Relaxed structures: Li2O

In Li2O, every O atom was replaced by S, Se or Te. Each began in the structure of Li2O, and the atoms and the lattice relaxed within its symmetry.

Li2O (Fm-3m), relaxed in optB88-vdW (VASP):
{"group": "Fm-3m", "cell": {"a": 4.62}, "sites": [["Li", "8c", 0.25, 0.25, 0.25], ["O", "4a", 0, 0, 0]]}

Li2O (Fm-3m), relaxed in r2SCAN (GPAW):
{"group": "Fm-3m", "cell": {"a": 4.624}, "sites": [["Li", "8c", 0.25, 0.25, 0.25], ["O", "4a", 0, 0, 0]]}

Li2S (Fm-3m), relaxed in optB88-vdW (VASP):
{"group": "Fm-3m", "cell": {"a": 5.706}, "sites": [["Li", "8c", 0.25, 0.25, 0.25], ["S", "4a", 0, 0, 0]]}

Li2Se (Fm-3m), relaxed in optB88-vdW (VASP):
{"group": "Fm-3m", "cell": {"a": 6.006}, "sites": [["Li", "8c", 0.25, 0.25, 0.25], ["Se", "4a", 0, 0, 0]]}

Li2Te (Fm-3m), relaxed in optB88-vdW (VASP):
{"group": "Fm-3m", "cell": {"a": 6.514}, "sites": [["Li", "8c", 0.25, 0.25, 0.25], ["Te", "4a", 0, 0, 0]]}

Li2Te (Fm-3m), relaxed in r2SCAN (GPAW):
{"group": "Fm-3m", "cell": {"a": 6.536}, "sites": [["Li", "8c", 0.25, 0.25, 0.25], ["Te", "4a", 0, 0, 0]]}
